Trigonal In3GaSb4 from first principles

In3GaSb4 was derived from In3GaN4 (R-3m; itself made from InN by substitution) by replacing N by Sb.

r2SCAN: meta-GGA DFT (our DFT code), gave the structure
HSE06: hybrid DFT (our DFT code), relaxed for itself
PBEsol: plane-wave DFT (our DFT code), relaxed for itself
PET-OMat-S: machine-learned potential, relaxed for itself

Computing times, on virtual CPUs of a shared AMD EPYC server
Method | k-points | One run
r2SCAN (our DFT code) | 10×10×10 | 2.7 min on 1 CPU
r2SCAN (VASP) | 10×10×10 | not given
PBEsol (our DFT code) | 10×10×10 | 77 s on 1 CPU
revTPSS (VASP) | 10×10×10 | not given
TASK (VASP) | 10×10×10 | not given
HISS (our DFT code) | 10×10×10 | 79 s on 16 CPUs
HSE06 (our DFT code) | 10×10×10 | 73 s on 16 CPUs
PET-OMat-S | n/a | under 1 s on 1 CPU
One run is the wall time to compute the 8-atom cell from scratch, at fixed geometry with those k-points, plus any analysis of its bands, orbitals and charges, which differs between methods.

A machine-learned potential finds that this structure, once disturbed, distorts and gains at least 33 meV per atom. HSE06 tends to make a metal's bands too wide and its moments too large, so a GGA is often nearer to measurement. The density of states is a broadened average over interpolated bands, and can be 20% or more from the value at the Fermi level itself.

{"space_group": "R-3m (No. 166, hexagonal axes)", "abc_angstrom": [4.261, 4.261, 41.285], "angles": [90, 90, 120], "sites": [["Sb", "6c", 0, 0, 0.3703], ["Sb", "6c", 0, 0, 0.1236], ["Ga", "3a", 0, 0, 0], ["In", "6c", 0, 0, 0.2521], ["In", "3b", 0, 0, 0.5]]}

Formation energy (eV/atom): r2SCAN gives −0.013, HSE06 gives 0.021, PBEsol gives 0.017, PET-OMat-S gives 0.047
Volume per atom (Å³): r2SCAN gives 27.04, HSE06 gives 26.86, PBEsol gives 26.36, PET-OMat-S gives 27.74
Bulk modulus (GPa): PBEsol gives 58, PET-OMat-S gives 48
Density of states at E_F (states/eV per atom): r2SCAN gives 0.59, HSE06 gives 0.52, PBEsol gives 0.60
Highest phonon at Γ (cm⁻¹): PBEsol gives 119, PET-OMat-S gives 113

It has no band gap in r2SCAN. It has none in HISS or HSE06 either.

At 0 K, PBEsol finds no imaginary vibration at the zone centre, though PET-OMat-S finds it unstable, with imaginary vibration in a supercell of 32 atoms (down to 32i cm⁻¹).